Relaxed structures: WMo4Rh5

The amount of Pd in WMo4Rh5 was varied, by putting it in place of one Rh atom (site 3 of 3) in cells of 40, 20 and 10 atoms. In each cell the atoms and the lattice relaxed.

WMo4Rh5 (P4/mmm), relaxed in PBEsol (our DFT code):
{"group": "P4/mmm", "cell": {"a": 2.716, "c": 19.387}, "sites": [["Mo", "2g", 0, 0, 0.2003], ["Mo", "2g", 0, 0, 0.4001], ["Rh", "1d", 0.5, 0.5, 0.5], ["Rh", "2h", 0.5, 0.5, 0.0998], ["Rh", "2h", 0.5, 0.5, 0.3005], ["W", "1a", 0, 0, 0]]}

WMo4Rh5 (P4/mmm), relaxed in optPBE-vdW (VASP):
{"group": "P4/mmm", "cell": {"a": 2.753, "c": 19.667}, "sites": [["Mo", "2g", 0, 0, 0.2003], ["Mo", "2g", 0, 0, 0.4001], ["Rh", "1d", 0.5, 0.5, 0.5], ["Rh", "2h", 0.5, 0.5, 0.0997], ["Rh", "2h", 0.5, 0.5, 0.3004], ["W", "1a", 0, 0, 0]]}

WMo4Rh5 (P4/mmm), relaxed in HSE06 (our DFT code):
{"group": "P4/mmm", "cell": {"a": 2.716, "c": 19.349}, "sites": [["Mo", "2g", 0, 0, 0.2005], ["Mo", "2g", 0, 0, 0.4003], ["Rh", "1d", 0.5, 0.5, 0.5], ["Rh", "2h", 0.5, 0.5, 0.1003], ["Rh", "2h", 0.5, 0.5, 0.3004], ["W", "1a", 0, 0, 0]]}

WMo4Rh5 (P4/mmm), relaxed in WC (SIESTA):
{"group": "P4/mmm", "cell": {"a": 2.728, "c": 19.45}, "sites": [["Mo", "2g", 0, 0, 0.2004], ["Mo", "2g", 0, 0, 0.4001], ["Rh", "1d", 0.5, 0.5, 0.5], ["Rh", "2h", 0.5, 0.5, 0.0999], ["Rh", "2h", 0.5, 0.5, 0.3004], ["W", "1a", 0, 0, 0]]}

Pd substituting for Rh (site 3 of 3) in WMo4Rh5 (P4/mmm), 5% Pd, relaxed in r2SCAN (our DFT code):
{"group": "I4mm", "cell": {"a": 5.457, "c": 39.081}, "sites": [["Mo", "8c", 0.2459, 0.2459, 0.9506], ["Mo", "8c", 0.246, 0.246, 0.8496], ["Mo", "8c", 0.2498, 0.2498, 0.5502], ["Mo", "8c", 0.25, 0.25, 0.6499], ["Pd", "2a", 0, 0, 0.4001], ["Rh", "2a", 0, 0, 0.0002], ["Rh", "2a", 0, 0, 0.0999], ["Rh", "2a", 0, 0, 0.2001], ["Rh", "2a", 0, 0, 0.2996], ["Rh", "2a", 0, 0, 0.5001], ["Rh", "2a", 0, 0, 0.5999], ["Rh", "2a", 0, 0, 0.7001], ["Rh", "2a", 0, 0, 0.7996], ["Rh", "2a", 0, 0, 0.9001], ["Rh", "4b", 0, 0.5, 0.0003], ["Rh", "4b", 0, 0.5, 0.0999], ["Rh", "4b", 0, 0.5, 0.2001], ["Rh", "4b", 0, 0.5, 0.2996], ["Rh", "4b", 0, 0.5, 0.4001], ["W", "8c", 0.2498, 0.2498, 0.2498]]}

Pd substituting for Rh (site 3 of 3) in WMo4Rh5 (P4/mmm), 5% Pd, relaxed in PBEsol (our DFT code):
{"group": "I4mm", "cell": {"a": 5.43, "c": 38.863}, "sites": [["Mo", "8c", 0.2469, 0.2469, 0.9506], ["Mo", "8c", 0.247, 0.247, 0.8497], ["Mo", "8c", 0.2498, 0.2498, 0.5502], ["Mo", "8c", 0.25, 0.25, 0.6498], ["Pd", "2a", 0, 0, 0.4002], ["Rh", "2a", 0, 0, 0.0001], ["Rh", "2a", 0, 0, 0.0998], ["Rh", "2a", 0, 0, 0.2], ["Rh", "2a", 0, 0, 0.2997], ["Rh", "2a", 0, 0, 0.5002], ["Rh", "2a", 0, 0, 0.5999], ["Rh", "2a", 0, 0, 0.7], ["Rh", "2a", 0, 0, 0.7998], ["Rh", "2a", 0, 0, 0.9002], ["Rh", "4b", 0, 0.5, 0.0002], ["Rh", "4b", 0, 0.5, 0.0998], ["Rh", "4b", 0, 0.5, 0.2], ["Rh", "4b", 0, 0.5, 0.2997], ["Rh", "4b", 0, 0.5, 0.4002], ["W", "8c", 0.2499, 0.2499, 0.2498]]}

Pd substituting for Rh (site 3 of 3) in WMo4Rh5 (P4/mmm), 10% Pd, relaxed in r2SCAN (our DFT code):
20
Lattice="-2.7258 2.7258 0 -2.7258 -2.7258 0 2.7258 0 19.6032" pbc="T T T"
Rh -1.363 -1.363 1.938
Rh -1.363 1.363 1.942
Mo -2.726 0 3.886
Mo 0 0 3.886
Pd -1.363 -1.363 5.886
Rh -1.363 1.363 5.888
Mo -2.726 0 7.885
Mo 0 0 7.885
Rh -1.363 -1.363 9.812
Rh -1.363 1.363 9.811
Mo -2.726 0 11.78
Mo 0 0 11.78
Rh -1.363 -1.363 13.717
Rh -1.363 1.363 13.721
Mo -2.726 0 15.678
Mo 0 0 15.678
Rh -1.363 -1.363 17.645
Rh -1.363 1.363 17.649
W -2.726 0 19.585
W 0 0 19.585

Pd substituting for Rh (site 3 of 3) in WMo4Rh5 (P4/mmm), 10% Pd, relaxed in PBEsol (our DFT code):
20
Lattice="-2.7121 2.7121 0 -2.7121 -2.7121 0 2.7121 0 19.4914" pbc="T T T"
Rh -1.356 -1.356 1.931
Rh -1.356 1.356 1.935
Mo -2.712 0 3.867
Mo 0 0 3.867
Pd -1.356 -1.356 5.854
Rh -1.356 1.356 5.857
Mo -2.712 0 7.838
Mo 0 0 7.838
Rh -1.356 -1.356 9.757
Rh -1.356 1.356 9.757
Mo -2.712 0 11.711
Mo 0 0 11.711
Rh -1.356 -1.356 13.636
Rh -1.356 1.356 13.64
Mo -2.712 0 15.587
Mo 0 0 15.587
Rh -1.356 -1.356 17.54
Rh -1.356 1.356 17.544
W -2.712 0 19.474
W 0 0 19.474

Pd substituting for Rh (site 3 of 3) in WMo4Rh5 (P4/mmm), 20% Pd, relaxed in r2SCAN (our DFT code):
10
Lattice="2.7222 0 0 0 2.7222 0 0 0 19.7435" pbc="T T T"
Rh 1.361 1.361 1.917
Mo 0 0 3.867
Pd 1.361 1.361 5.928
Mo 0 0 7.99
Rh 1.361 1.361 9.918
Mo 0 0 11.89
Rh 1.361 1.361 13.826
Mo 0 0 15.79
Rh 1.361 1.361 17.763
W 0 0 19.7

Pd substituting for Rh (site 3 of 3) in WMo4Rh5 (P4/mmm), 20% Pd, relaxed in PBEsol (our DFT code):
10
Lattice="2.7088 0 0 0 2.7088 0 0 0 19.6213" pbc="T T T"
Rh 1.354 1.354 1.912
Mo 0 0 3.85
Pd 1.354 1.354 5.893
Mo 0 0 7.935
Rh 1.354 1.354 9.854
Mo 0 0 11.813
Rh 1.354 1.354 13.738
Mo 0 0 15.691
Rh 1.354 1.354 17.65
W 0 0 19.581

Pd substituting for Rh (site 3 of 3) in WMo4Rh5 (P4/mmm), 20% Pd, relaxed in optPBE-vdW (VASP):
10
Lattice="2.7466 0 0 0 2.7466 0 0 0 19.9101" pbc="T T T"
Rh 1.373 1.373 1.934
Mo 0 0 3.902
Pd 1.373 1.373 5.979
Mo 0 0 8.055
Rh 1.373 1.373 10.003
Mo 0 0 11.989
Rh 1.373 1.373 13.942
Mo 0 0 15.923
Rh 1.373 1.373 17.91
W 0 0 19.867

Pd substituting for Rh (site 3 of 3) in WMo4Rh5 (P4/mmm), 20% Pd, relaxed in HSE06 (our DFT code):
10
Lattice="2.7095 0 0 0 2.7095 0 0 0 19.6047" pbc="T T T"
Rh 1.355 1.355 1.92
Mo 0 0 3.831
Pd 1.355 1.355 5.891
Mo 0 0 7.948
Rh 1.355 1.355 9.843
Mo 0 0 11.812
Rh 1.355 1.355 13.727
Mo 0 0 15.675
Rh 1.355 1.355 17.625
W 0 0 19.554

Pd substituting for Rh (site 3 of 3) in WMo4Rh5 (P4/mmm), 20% Pd, relaxed in WC (SIESTA):
10
Lattice="2.7201 0 0 0 2.7201 0 0 0 19.6724" pbc="T T T"
Rh 1.36 1.36 1.922
Mo 0 0 3.867
Pd 1.36 1.36 5.908
Mo 0 0 7.948
Rh 1.36 1.36 9.875
Mo 0 0 11.84
Rh 1.36 1.36 13.774
Mo 0 0 15.732
Rh 1.36 1.36 17.696
W 0 0 19.635
